Relaxed structures: Zr2PdAu3

In Zr2PdAu3, every Zr atom was replaced by Sc, Ti or Ta. Each began in the structure of Zr2PdAu3, and the atoms and the lattice relaxed within its symmetry.

Zr2PdAu3 (P4mm), relaxed in AM05 (VASP):
{"group": "P4mm", "cell": {"a": 3.514, "c": 8.645}, "sites": [["Au", "1a", 0, 0, 0.66], ["Au", "1b", 0.5, 0.5, 0.1655], ["Au", "1b", 0.5, 0.5, 0.8288], ["Pd", "1a", 0, 0, 0.3303], ["Zr", "1a", 0, 0, 0.9996], ["Zr", "1b", 0.5, 0.5, 0.4905]]}

Zr2PdAu3 (P4mm), relaxed in OFR2 (VASP):
{"group": "P4mm", "cell": {"a": 3.53, "c": 8.653}, "sites": [["Au", "1a", 0, 0, 0.6597], ["Au", "1b", 0.5, 0.5, 0.1652], ["Au", "1b", 0.5, 0.5, 0.8293], ["Pd", "1a", 0, 0, 0.3304], ["Zr", "1a", 0, 0, 0.9997], ["Zr", "1b", 0.5, 0.5, 0.4904]]}

Zr2PdAu3 (P4mm), relaxed in optB88-vdW (SIESTA):
{"group": "P4mm", "cell": {"a": 3.551, "c": 8.793}, "sites": [["Au", "1a", 0, 0, 0.6589], ["Au", "1b", 0.5, 0.5, 0.1649], ["Au", "1b", 0.5, 0.5, 0.8296], ["Pd", "1a", 0, 0, 0.3319], ["Zr", "1a", 0, 0, 0.9997], ["Zr", "1b", 0.5, 0.5, 0.4897]]}

Sc2PdAu3 (P4mm), relaxed in PBEsol (our DFT code):
{"group": "P4mm", "cell": {"a": 3.481, "c": 8.659}, "sites": [["Au", "1a", 0, 0, 0.6566], ["Au", "1b", 0.5, 0.5, 0.1623], ["Au", "1b", 0.5, 0.5, 0.8333], ["Pd", "1a", 0, 0, 0.3329], ["Sc", "1a", 0, 0, 0.0003], ["Sc", "1b", 0.5, 0.5, 0.4893]]}

Sc2PdAu3 (P4mm), relaxed in OFR2 (VASP):
{"group": "P4mm", "cell": {"a": 3.493, "c": 8.669}, "sites": [["Au", "1a", 0, 0, 0.6563], ["Au", "1b", 0.5, 0.5, 0.1623], ["Au", "1b", 0.5, 0.5, 0.8336], ["Pd", "1a", 0, 0, 0.3328], ["Sc", "1a", 0, 0, 0.0003], ["Sc", "1b", 0.5, 0.5, 0.4895]]}

Sc2PdAu3 (P4mm), relaxed in r2SCAN+SOC (our DFT code):
{"group": "P4mm", "cell": {"a": 3.508, "c": 8.702}, "sites": [["Au", "1a", 0, 0, 0.6562], ["Au", "1b", 0.5, 0.5, 0.1619], ["Au", "1b", 0.5, 0.5, 0.8338], ["Pd", "1a", 0, 0, 0.3328], ["Sc", "1a", 0, 0, 0], ["Sc", "1b", 0.5, 0.5, 0.49]]}

Sc2PdAu3 (P4mm), relaxed in HSE06 (our DFT code):
{"group": "P4mm", "cell": {"a": 3.509, "c": 8.777}, "sites": [["Au", "1a", 0, 0, 0.6562], ["Au", "1b", 0.5, 0.5, 0.1614], ["Au", "1b", 0.5, 0.5, 0.8342], ["Pd", "1a", 0, 0, 0.3338], ["Sc", "1a", 0, 0, 0.0009], ["Sc", "1b", 0.5, 0.5, 0.4883]]}

Ti2PdAu3 (P4mm), relaxed in PBEsol (our DFT code):
{"group": "P4mm", "cell": {"a": 3.375, "c": 8.438}, "sites": [["Au", "1a", 0, 0, 0.6565], ["Au", "1b", 0.5, 0.5, 0.1633], ["Au", "1b", 0.5, 0.5, 0.8329], ["Pd", "1a", 0, 0, 0.3332], ["Ti", "1a", 0, 0, 0.0003], ["Ti", "1b", 0.5, 0.5, 0.4886]]}

Ti2PdAu3 (P4mm), relaxed in OFR2 (VASP):
{"group": "P4mm", "cell": {"a": 3.382, "c": 8.444}, "sites": [["Au", "1a", 0, 0, 0.6564], ["Au", "1b", 0.5, 0.5, 0.1631], ["Au", "1b", 0.5, 0.5, 0.8331], ["Pd", "1a", 0, 0, 0.3333], ["Ti", "1a", 0, 0, 0.0003], ["Ti", "1b", 0.5, 0.5, 0.4887]]}

Ti2PdAu3 (P4mm), relaxed in r2SCAN+SOC (our DFT code):
{"group": "P4mm", "cell": {"a": 3.396, "c": 8.47}, "sites": [["Au", "1a", 0, 0, 0.6564], ["Au", "1b", 0.5, 0.5, 0.1626], ["Au", "1b", 0.5, 0.5, 0.8332], ["Pd", "1a", 0, 0, 0.3331], ["Ti", "1a", 0, 0, 0.0002], ["Ti", "1b", 0.5, 0.5, 0.4892]]}

Ti2PdAu3 (P4mm), relaxed in HSE06 (our DFT code):
{"group": "P4mm", "cell": {"a": 3.392, "c": 8.481}, "sites": [["Au", "1a", 0, 0, 0.6565], ["Au", "1b", 0.5, 0.5, 0.1624], ["Au", "1b", 0.5, 0.5, 0.8337], ["Pd", "1a", 0, 0, 0.3334], ["Ti", "1a", 0, 0, 0.0016], ["Ti", "1b", 0.5, 0.5, 0.4872]]}

Ta2PdAu3 (P4mm), unstable to distortion according to a learned potential, relaxed in PBEsol (our DFT code):
{"group": "P4mm", "cell": {"a": 3.405, "c": 8.572}, "sites": [["Au", "1a", 0, 0, 0.6601], ["Au", "1b", 0.5, 0.5, 0.1686], ["Au", "1b", 0.5, 0.5, 0.8278], ["Pd", "1a", 0, 0, 0.3279], ["Ta", "1a", 0, 0, 0.0007], ["Ta", "1b", 0.5, 0.5, 0.4897]]}

Ta2PdAu3 (P4mm), unstable to distortion according to a learned potential, relaxed in AM05 (VASP):
{"group": "P4mm", "cell": {"a": 3.395, "c": 8.571}, "sites": [["Au", "1a", 0, 0, 0.6603], ["Au", "1b", 0.5, 0.5, 0.1687], ["Au", "1b", 0.5, 0.5, 0.8276], ["Pd", "1a", 0, 0, 0.3277], ["Ta", "1a", 0, 0, 0.0007], ["Ta", "1b", 0.5, 0.5, 0.4898]]}

Ta2PdAu3 (P4mm), unstable to distortion according to a learned potential, relaxed in OFR2 (VASP):
{"group": "P4mm", "cell": {"a": 3.408, "c": 8.587}, "sites": [["Au", "1a", 0, 0, 0.6599], ["Au", "1b", 0.5, 0.5, 0.1687], ["Au", "1b", 0.5, 0.5, 0.8279], ["Pd", "1a", 0, 0, 0.3278], ["Ta", "1a", 0, 0, 0.0008], ["Ta", "1b", 0.5, 0.5, 0.4897]]}

Ta2PdAu3 (P4mm), unstable to distortion according to a learned potential, relaxed in r2SCAN+SOC (our DFT code):
{"group": "P4mm", "cell": {"a": 3.423, "c": 8.597}, "sites": [["Au", "1a", 0, 0, 0.6602], ["Au", "1b", 0.5, 0.5, 0.1685], ["Au", "1b", 0.5, 0.5, 0.8277], ["Pd", "1a", 0, 0, 0.3277], ["Ta", "1a", 0, 0, 0.0004], ["Ta", "1b", 0.5, 0.5, 0.4903]]}

Ta2PdAu3 (P4mm), unstable to distortion according to a learned potential, relaxed in HSE06 (our DFT code):
{"group": "P4mm", "cell": {"a": 3.417, "c": 8.636}, "sites": [["Au", "1a", 0, 0, 0.66], ["Au", "1b", 0.5, 0.5, 0.169], ["Au", "1b", 0.5, 0.5, 0.8277], ["Pd", "1a", 0, 0, 0.3271], ["Ta", "1a", 0, 0, 0.0017], ["Ta", "1b", 0.5, 0.5, 0.4893]]}

Ta2PdAu3 (P4mm), unstable to distortion according to a learned potential, relaxed in optB88-vdW (SIESTA):
{"group": "P4mm", "cell": {"a": 3.429, "c": 8.775}, "sites": [["Au", "1a", 0, 0, 0.6588], ["Au", "1b", 0.5, 0.5, 0.1675], ["Au", "1b", 0.5, 0.5, 0.8289], ["Pd", "1a", 0, 0, 0.3299], ["Ta", "1a", 0, 0, 0.0013], ["Ta", "1b", 0.5, 0.5, 0.4884]]}

Ti2PdAu3 (P4mm), held on the lattice of Zr2PdAu3, relaxed in r2SCAN (our DFT code):
{"group": "P4mm", "cell": {"a": 3.553, "c": 8.707}, "sites": [["Au", "1a", 0, 0, 0.6552], ["Au", "1b", 0.5, 0.5, 0.1632], ["Au", "1b", 0.5, 0.5, 0.8342], ["Pd", "1a", 0, 0, 0.3331], ["Ti", "1a", 0, 0, 0.0011], ["Ti", "1b", 0.5, 0.5, 0.488]]}

Ti2PdAu3 (P4mm), held on the lattice of Zr2PdAu3, relaxed in PBEsol (our DFT code):
{"group": "P4mm", "cell": {"a": 3.521, "c": 8.646}, "sites": [["Au", "1a", 0, 0, 0.656], ["Au", "1b", 0.5, 0.5, 0.1635], ["Au", "1b", 0.5, 0.5, 0.8333], ["Pd", "1a", 0, 0, 0.3329], ["Ti", "1a", 0, 0, 0.0009], ["Ti", "1b", 0.5, 0.5, 0.4882]]}

Ti2PdAu3 (P4mm), held on the lattice of Zr2PdAu3, relaxed in OFR2 (VASP):
{"group": "P4mm", "cell": {"a": 3.53, "c": 8.653}, "sites": [["Au", "1a", 0, 0, 0.6556], ["Au", "1b", 0.5, 0.5, 0.1633], ["Au", "1b", 0.5, 0.5, 0.8338], ["Pd", "1a", 0, 0, 0.333], ["Ti", "1a", 0, 0, 0.0009], ["Ti", "1b", 0.5, 0.5, 0.4882]]}

Ti2PdAu3 (P4mm), held on the lattice of Zr2PdAu3, relaxed in r2SCAN+SOC (our DFT code):
{"group": "P4mm", "cell": {"a": 3.55, "c": 8.682}, "sites": [["Au", "1a", 0, 0, 0.6556], ["Au", "1b", 0.5, 0.5, 0.1627], ["Au", "1b", 0.5, 0.5, 0.8339], ["Pd", "1a", 0, 0, 0.3327], ["Ti", "1a", 0, 0, 0.0009], ["Ti", "1b", 0.5, 0.5, 0.489]]}

Ti2PdAu3 (P4mm), held on the lattice of Zr2PdAu3, relaxed in HSE06 (our DFT code):
{"group": "P4mm", "cell": {"a": 3.548, "c": 8.688}, "sites": [["Au", "1a", 0, 0, 0.6559], ["Au", "1b", 0.5, 0.5, 0.1624], ["Au", "1b", 0.5, 0.5, 0.8343], ["Pd", "1a", 0, 0, 0.3327], ["Ti", "1a", 0, 0, 0.0028], ["Ti", "1b", 0.5, 0.5, 0.4867]]}
